Relaxed structures: Fe4Pt3Pd

The amount of Ni in Fe4Pt3Pd was varied, by putting it in place of one Pt atom (next to 8 Fe, 2 Pd and 2 Pt) in cells of 32 and 16 atoms. In each cell the atoms and the lattice relaxed.

Ni substituting for Pt (next to 8 Fe, 2 Pd and 2 Pt) in Fe4Pt3Pd (Cmmm), 8.33% Ni, spin-polarized, relaxed in PBE (VASP):
{"group": "Fmmm", "cell": {"a": 7.517, "b": 10.847, "c": 21.669}, "sites": [["Fe", "32p", 0.248, 0.1229, 0.4387], ["Fe", "32p", 0.2499, 0.1252, 0.3132], ["Ni", "4b", 0, 0, 0.5], ["Pd", "8h", 0, 0.2458, 0.5], ["Pd", "8i", 0, 0, 0.2509], ["Pt", "4a", 0, 0, 0], ["Pt", "8c", 0, 0.25, 0.25], ["Pt", "8i", 0, 0, 0.1252], ["Pt", "8i", 0, 0, 0.3779], ["Pt", "16m", 0, 0.2497, 0.3757]]}

Ni substituting for Pt (next to 8 Fe, 2 Pd and 2 Pt) in Fe4Pt3Pd (Cmmm), 16.7% Ni, spin-polarized, relaxed in PBE (VASP):
{"group": "C2/m", "cell": {"a": 10.802, "b": 7.504, "c": 6.022, "beta": 116.53}, "sites": [["Fe", "8j", 0.0613, 0.248, 0.7531], ["Fe", "8j", 0.1847, 0.2481, 0.2466], ["Ni", "2a", 0, 0, 0], ["Pd", "4i", 0.2448, 0, 0.9963], ["Pt", "2b", 0, 0.5, 0], ["Pt", "4i", 0.1224, 0, 0.4904], ["Pt", "4i", 0.126, 0.5, 0.5031]]}
